Cubic Ni2WSn from first principles

Ni2WSn was modelled from Ni2MnSn (Fm-3m) by replacing Mn by W.

The geometry is from PBEsol (Quantum ESPRESSO, 60 Ry cutoff) under symmetry constraints. Values from the machine-learned potential SevenNet-l3i5 and r2SCAN (VASP) follow a separate relaxation.

Computing times, on virtual CPUs of a shared server
Method | k-points | One run
PBEsol (Quantum ESPRESSO) | 12×12×12 | 89 s on 4 CPUs
r2SCAN (VASP) | 12×12×12 | not given
SevenNet-l3i5 | n/a | under 1 s on 1 CPU
One run is the wall time to compute the 4-atom cell from scratch, at fixed geometry with those k-points, plus any analysis of its bands, orbitals and charges, which differs between methods.

A machine-learned potential finds that this structure, once disturbed, distorts and gains at least 17 meV per atom. The density of states is a broadened average over interpolated bands, and can be 20% or more from the value at the Fermi level itself. The properties listed below are for a state with no moment on Ni. The Fermi velocity is from interpolated bands, which at times puts it 10 to 20% too low.

Property | PBEsol | SevenNet-l3i5 | r2SCAN
Formation energy (eV/atom) | 0.190 | 0.123 | n/a
Volume per atom (Å³) | 13.86 | 14.19 | 13.97
Bulk modulus (GPa) | n/a | 205 | n/a
Density of states at E_F (states/eV per atom) | 1.11 | n/a | 1.01
Mean Fermi velocity (10⁵ m/s) | 2.8 | n/a | 2.9

It has no band gap in PBEsol, and the states at the Fermi level are mainly W d and Ni d.

At 0 K, SevenNet-l3i5 finds it unstable, with imaginary vibration in a supercell of 32 atoms (down to 25i cm⁻¹). In PBEsol it is unstable against its elements.

The crystal is cubic (Fm-3m). Its primitive cell in extended XYZ format, in Å:
4
Lattice="0 3.0263 3.0263 3.0263 0 3.0263 3.0263 3.0263 0" pbc="T T T"
W 0 0 0
Ni 4.539 4.539 4.539
Ni 1.513 1.513 1.513
Sn 3.026 3.026 3.026